Relaxed structures: CdHgS2

The amount of Cl in CdHgS2 was varied, by putting it in place of one S atom (site 1 of 6) in cells of 24 and 12 atoms. In each cell the atoms and the lattice relaxed.

CdHgS2 (Cm), relaxed in LDA (VASP):
{"group": "Cm", "cell": {"a": 21.3, "b": 4.111, "c": 6.7, "beta": 90.01}, "sites": [["Cd", "2a", 0.0564, 0.5, 0.5005], ["Cd", "2a", 0.1109, 0, 0.0014], ["Cd", "2a", 0.2217, 0, 0.4996], ["Hg", "2a", 0.277, 0.5, 0.0014], ["Hg", "2a", 0.3888, 0.5, 0.5003], ["Hg", "2a", 0.4453, 0, 0.0004], ["S", "2a", 0.0571, 0.5, 0.8746], ["S", "2a", 0.1108, 0, 0.3752], ["S", "2a", 0.2212, 0, 0.8738], ["S", "2a", 0.2767, 0.5, 0.3787], ["S", "2a", 0.3887, 0.5, 0.8781], ["S", "2a", 0.4455, 0, 0.378]]}

Cl substituting for S (site 1 of 6) in CdHgS2 (Cm), 8.33% Cl, relaxed in LDA (VASP):
24
Lattice="0.0044 -4.1404 6.7687 -0.0039 -4.1393 -6.768 10.7102 2.0693 0.0066" pbc="T T T"
S 8.344 -2.143 -5.925
Cd 4.772 -4.133 -3.357
Hg 8.277 -2.087 -3.383
Cd 1.227 -2.07 -3.243
S 9.534 0.001 -2.653
S 9.546 -4.131 -2.561
S 2.385 -4.153 -2.52
S 5.907 -2.068 -2.514
Hg 9.124 -4.146 -0.099
Hg 9.566 -0.005 -0.141
Hg 5.961 -6.235 -0.026
Cd 2.488 -4.009 -0.025
Hg 5.939 -2.053 0.039
Cd 2.467 -0.132 -0.041
S 8.347 -2.004 0.839
Cl 1.293 -6.208 0.869
S 4.782 -4.163 0.881
S 1.206 -2.073 0.881
S 4.747 0.019 0.9
Cd 4.783 -4.148 3.391
Cd 1.206 -2.067 3.403
Hg 8.31 -2.041 3.379
S 2.394 -4.123 4.235
S 5.921 -2.072 4.212

Cl substituting for S (site 1 of 6) in CdHgS2 (Cm), 16.7% Cl, relaxed in LDA (VASP):
12
Lattice="0 4.2131 0 0.0229 0 6.8243 10.6783 -2.1066 0.0386" pbc="T T T"
Hg 5.971 2.107 0.076
Cl 1.302 2.107 0.924
S 8.415 2.107 0.853
S 4.807 0 0.959
Hg 8.22 2.107 3.399
Cd 4.8 0 3.48
Cd 1.233 2.107 3.605
S 9.49 0 4.099
S 2.388 0 4.305
S 5.866 2.107 4.333
Hg 9.125 0 6.562
Cd 2.583 0 6.795
